Relaxed structures: LaGa2Si2

Films of LaGa2Si2 were cut with (11-20) or (10-11) faces. Each has the bulk's composition, and bare surfaces. Indices refer to the conventional cell of the ordered crystal (P-3m1). The in-plane lattice was held at the bulk's, and all atoms relaxed.

The (11-20) surface of LaGa2Si2 (P-3m1), 12.8 Å film, relaxed in r2SCAN:
30
Lattice="6.8264 0 0 0 7.4374 0 0 0 23.6705" pbc="T T F"
Si 4.911 1.361 6.395
Si 1.915 6.077 6.395
La 0 3.719 6.614
Ga 2.501 1.059 6.708
Ga 4.325 6.378 6.708
La 0 0 8.547
Ga 4.443 2.464 8.588
Ga 2.383 4.973 8.588
Si 1.879 2.504 8.67
Si 4.947 4.934 8.67
Si 4.894 1.23 10.738
Si 1.933 6.208 10.738
Ga 2.383 1.252 10.782
La 0 3.719 10.8
Ga 4.444 6.185 10.782
La 0 0 12.87
Si 1.933 2.489 12.932
Ga 4.444 2.466 12.888
Si 4.894 4.948 12.932
Ga 2.383 4.971 12.888
Si 4.947 1.215 15
Si 1.879 6.222 15
Ga 2.383 1.254 15.082
La 0 3.719 15.124
Ga 4.443 6.183 15.082
Ga 4.325 2.659 16.962
Ga 2.501 4.778 16.962
La 0 0 17.056
Si 1.915 2.358 17.276
Si 4.911 5.079 17.276

The (11-20) surface of LaGa2Si2 (P-3m1), 12.8 Å film, relaxed in PBEsol:
30
Lattice="6.6981 0 0 0 7.4029 0 0 0 23.6705" pbc="T T F"
Si 4.854 1.348 6.402
Si 1.844 6.055 6.402
Ga 2.437 1.058 6.733
La 0 3.701 6.651
Ga 4.262 6.345 6.733
La 0 0 8.584
Ga 4.394 2.446 8.598
Ga 2.305 4.957 8.598
Si 1.832 2.495 8.684
Si 4.866 4.907 8.684
Si 4.82 1.222 10.742
Si 1.878 6.181 10.742
Ga 2.309 1.248 10.788
La 0 3.701 10.807
Ga 4.389 6.155 10.788
La 0 0 12.863
Si 1.878 2.479 12.929
Ga 4.389 2.454 12.883
Ga 2.309 4.949 12.883
Si 4.82 4.924 12.929
Si 4.866 1.206 14.987
Si 1.832 6.197 14.987
Ga 2.305 1.255 15.073
La 0 3.701 15.087
Ga 4.394 6.148 15.073
Ga 4.262 2.644 16.937
Ga 2.437 4.759 16.937
La 0 0 17.02
Si 1.844 2.354 17.268
Si 4.854 5.049 17.268

The (11-20) surface of LaGa2Si2 (P-3m1), 12.8 Å film, relaxed in r2SCAN+SOC:
30
Lattice="6.824 0 0 0 7.4382 0 0 0 23.6705" pbc="T T F"
Si 4.908 1.361 6.393
Si 1.916 6.077 6.393
La 0 3.719 6.614
Ga 2.498 1.06 6.707
Ga 4.326 6.378 6.707
La 0 0 8.547
Ga 4.443 2.465 8.587
Ga 2.381 4.973 8.587
Si 1.879 2.503 8.67
Si 4.945 4.935 8.67
Si 4.892 1.23 10.737
Si 1.932 6.208 10.737
Ga 2.381 1.253 10.782
La 0 3.719 10.799
Ga 4.443 6.186 10.782
La 0 0 12.871
Si 1.932 2.489 12.933
Ga 4.443 2.467 12.888
Si 4.892 4.949 12.933
Ga 2.381 4.972 12.888
Si 4.945 1.216 15
Si 1.879 6.222 15
Ga 2.381 1.254 15.083
La 0 3.719 15.124
Ga 4.443 6.184 15.083
Ga 4.326 2.659 16.964
Ga 2.498 4.779 16.964
La 0 0 17.057
Si 1.916 2.358 17.278
Si 4.908 5.08 17.278

The (10-11) surface of LaGa2Si2 (P-3m1), 13.0 Å film, relaxed in r2SCAN:
20
Lattice="4.294 0 0 -2.147 7.7736 0 0 0 25.2254" pbc="T T F"
Ga 0 3.723 7.442
Ga 2.147 6.975 7.627
La 2.147 1.438 7.842
Si 0 5.963 8.46
Si 2.147 4.589 8.729
Si 0 0.625 9.901
Ga 2.147 6.153 10.878
La 0 3.652 10.959
Ga 2.147 0.981 11.142
Si 0 6.446 12.219
Si 2.147 2.6 13.006
Ga 2.147 0.29 14.083
Ga 0 2.892 14.348
La 2.147 5.393 14.266
Si 0 0.647 15.325
Si 0 4.456 16.496
Si 2.147 3.082 16.765
La 0 7.607 17.383
Ga 0 2.07 17.599
Ga 2.147 5.322 17.783

The (10-11) surface of LaGa2Si2 (P-3m1), 13.0 Å film, relaxed in PBEsol:
20
Lattice="4.2741 0 0 -2.137 7.6527 0 0 0 25.2254" pbc="T T F"
Ga 2.137 6.749 7.499
Ga 0 3.61 7.579
La 2.137 1.358 7.85
Si 2.137 4.443 8.75
Si 0 5.967 8.84
Si 0 0.521 9.822
Ga 2.137 5.984 10.94
La 0 3.549 10.968
Ga 2.137 0.955 11.073
Si 0 6.38 12.238
Si 2.137 2.524 12.987
Ga 2.137 0.296 14.152
Ga 0 2.921 14.286
La 2.137 5.355 14.258
Si 0 0.731 15.403
Si 2.137 2.938 16.385
Si 0 4.461 16.476
La 0 7.547 17.375
Ga 2.137 5.294 17.646
Ga 0 2.155 17.726

The (10-11) surface of LaGa2Si2 (P-3m1), 13.0 Å film, relaxed in r2SCAN+SOC:
20
Lattice="4.2944 0 0 -2.1472 7.7717 0 0 0 25.2254" pbc="T T F"
Ga 0 3.736 7.382
La 2.147 1.521 7.927
Ga 2.147 7.087 7.864
Si 0 5.998 8.018
Si 2.147 4.641 8.755
Si 0 0.684 10.008
La 0 3.651 10.946
Ga 2.147 6.157 10.894
Ga 2.147 0.994 11.203
Si 0 6.41 12.197
Si 2.147 2.633 13.029
Ga 2.147 0.277 14.022
Ga 0 2.886 14.331
La 2.147 5.392 14.28
Si 0 0.588 15.218
Si 0 4.401 16.471
Si 2.147 3.045 17.207
La 0 7.522 17.299
Ga 0 1.956 17.362
Ga 2.147 5.307 17.844
